Relaxed structures: Pt5Cu

One point defect at a time was put into Pt5Cu: Cu vacancy; O interstitial; C interstitial. The perfect cell has 24 atoms. Its lattice was held, and the atoms relaxed.

Pt5Cu (P4/mmm), relaxed in r2SCAN+D3(BJ):
{"group": "P4/mmm", "cell": {"a": 2.756, "c": 11.427}, "sites": [["Cu", "1d", 0.5, 0.5, 0.5], ["Pt", "1a", 0, 0, 0], ["Pt", "2g", 0, 0, 0.3466], ["Pt", "2h", 0.5, 0.5, 0.1726]]}

A neutral Cu vacancy in Pt5Cu (P4/mmm), 24-atom cell, relaxed in r2SCAN:
{"group": "I4/mmm", "cell": {"a": 5.535, "c": 23.002}, "sites": [["Cu", "2a", 0, 0, 0], ["Cu", "4c", 0, 0.5, 0], ["Pt", "4e", 0, 0, 0.1638], ["Pt", "4e", 0, 0, 0.3375], ["Pt", "8f", 0.25, 0.25, 0.25], ["Pt", "8g", 0, 0.5, 0.1626], ["Pt", "16m", 0.2472, 0.2472, 0.4247]]}

A neutral Cu vacancy in Pt5Cu (P4/mmm), 24-atom cell, relaxed in PBEsol:
{"group": "I4/mmm", "cell": {"a": 5.511, "c": 22.825}, "sites": [["Cu", "2a", 0, 0, 0], ["Cu", "4c", 0, 0.5, 0], ["Pt", "4e", 0, 0, 0.1635], ["Pt", "4e", 0, 0, 0.3374], ["Pt", "8f", 0.25, 0.25, 0.25], ["Pt", "8g", 0, 0.5, 0.1626], ["Pt", "16m", 0.2472, 0.2472, 0.4245]]}

A neutral Cu vacancy in Pt5Cu (P4/mmm), 24-atom cell, relaxed in r2SCAN+D3(BJ):
{"group": "I4/mmm", "cell": {"a": 5.511, "c": 22.853}, "sites": [["Cu", "2a", 0, 0, 0], ["Cu", "4c", 0, 0.5, 0], ["Pt", "4e", 0, 0, 0.1634], ["Pt", "4e", 0, 0, 0.3376], ["Pt", "8f", 0.25, 0.25, 0.25], ["Pt", "8g", 0, 0.5, 0.1624], ["Pt", "16m", 0.2469, 0.2469, 0.4251]]}

A neutral O interstitial in Pt5Cu (P4/mmm), 24-atom cell, relaxed in r2SCAN:
{"group": "I4/mmm", "cell": {"a": 5.535, "c": 23.002}, "sites": [["Cu", "8h", 0.2335, 0.2335, 0.5], ["O", "2a", 0, 0, 0], ["Pt", "4d", 0, 0.5, 0.25], ["Pt", "4e", 0, 0, 0.0884], ["Pt", "4e", 0, 0, 0.2499], ["Pt", "4e", 0, 0, 0.4193], ["Pt", "8g", 0, 0.5, 0.078], ["Pt", "16m", 0.2473, 0.2473, 0.3335]]}

A neutral O interstitial in Pt5Cu (P4/mmm), 24-atom cell, relaxed in PBEsol:
{"group": "I4/mmm", "cell": {"a": 5.511, "c": 22.825}, "sites": [["Cu", "8h", 0.2336, 0.2336, 0.5], ["O", "2a", 0, 0, 0], ["Pt", "4d", 0, 0.5, 0.25], ["Pt", "4e", 0, 0, 0.0884], ["Pt", "4e", 0, 0, 0.2498], ["Pt", "4e", 0, 0, 0.4191], ["Pt", "8g", 0, 0.5, 0.0781], ["Pt", "16m", 0.2474, 0.2474, 0.3337]]}

A neutral O interstitial in Pt5Cu (P4/mmm), 24-atom cell, relaxed in r2SCAN+D3(BJ):
{"group": "I4/mmm", "cell": {"a": 5.511, "c": 22.853}, "sites": [["Cu", "8h", 0.2337, 0.2337, 0], ["O", "2b", 0, 0, 0.5], ["Pt", "4d", 0, 0.5, 0.25], ["Pt", "4e", 0, 0, 0.0805], ["Pt", "4e", 0, 0, 0.2502], ["Pt", "4e", 0, 0, 0.4116], ["Pt", "8g", 0, 0.5, 0.0777], ["Pt", "16m", 0.2472, 0.2472, 0.1663]]}

A neutral C interstitial in Pt5Cu (P4/mmm), 24-atom cell, relaxed in r2SCAN:
{"group": "I4mm", "cell": {"a": 5.535, "c": 23.002}, "sites": [["C", "2a", 0, 0, 0.6069], ["Cu", "8c", 0.2326, 0.2326, 0.2512], ["Pt", "2a", 0, 0, 0.1706], ["Pt", "2a", 0, 0, 0.3297], ["Pt", "2a", 0, 0, 0.4934], ["Pt", "2a", 0, 0, 0.6908], ["Pt", "2a", 0, 0, 0.8205], ["Pt", "2a", 0, 0, 0.9978], ["Pt", "4b", 0, 0.5, 0.1741], ["Pt", "4b", 0, 0.5, 0.3262], ["Pt", "4b", 0, 0.5, 0.4956], ["Pt", "8c", 0.2466, 0.2466, 0.9111], ["Pt", "8c", 0.2492, 0.2492, 0.0839]]}

A neutral C interstitial in Pt5Cu (P4/mmm), 24-atom cell, relaxed in PBEsol:
{"group": "I4mm", "cell": {"a": 5.511, "c": 22.825}, "sites": [["C", "2a", 0, 0, 0.5902], ["Cu", "8c", 0.2448, 0.2448, 0.2512], ["Pt", "2a", 0, 0, 0.175], ["Pt", "2a", 0, 0, 0.3275], ["Pt", "2a", 0, 0, 0.4969], ["Pt", "2a", 0, 0, 0.6801], ["Pt", "2a", 0, 0, 0.8243], ["Pt", "2a", 0, 0, 0.9975], ["Pt", "4b", 0, 0.5, 0.1754], ["Pt", "4b", 0, 0.5, 0.3267], ["Pt", "4b", 0, 0.5, 0.4968], ["Pt", "8c", 0.2427, 0.2427, 0.0863], ["Pt", "8c", 0.2487, 0.2487, 0.9118]]}

A neutral C interstitial in Pt5Cu (P4/mmm), 24-atom cell, relaxed in r2SCAN+D3(BJ):
{"group": "I4mm", "cell": {"a": 5.511, "c": 22.853}, "sites": [["C", "2a", 0, 0, 0.6066], ["Cu", "8c", 0.2328, 0.2328, 0.2512], ["Pt", "2a", 0, 0, 0.1709], ["Pt", "2a", 0, 0, 0.3296], ["Pt", "2a", 0, 0, 0.4937], ["Pt", "2a", 0, 0, 0.6908], ["Pt", "2a", 0, 0, 0.8205], ["Pt", "2a", 0, 0, 0.9977], ["Pt", "4b", 0, 0.5, 0.1742], ["Pt", "4b", 0, 0.5, 0.3259], ["Pt", "4b", 0, 0.5, 0.4958], ["Pt", "8c", 0.2467, 0.2467, 0.9111], ["Pt", "8c", 0.2487, 0.2487, 0.084]]}
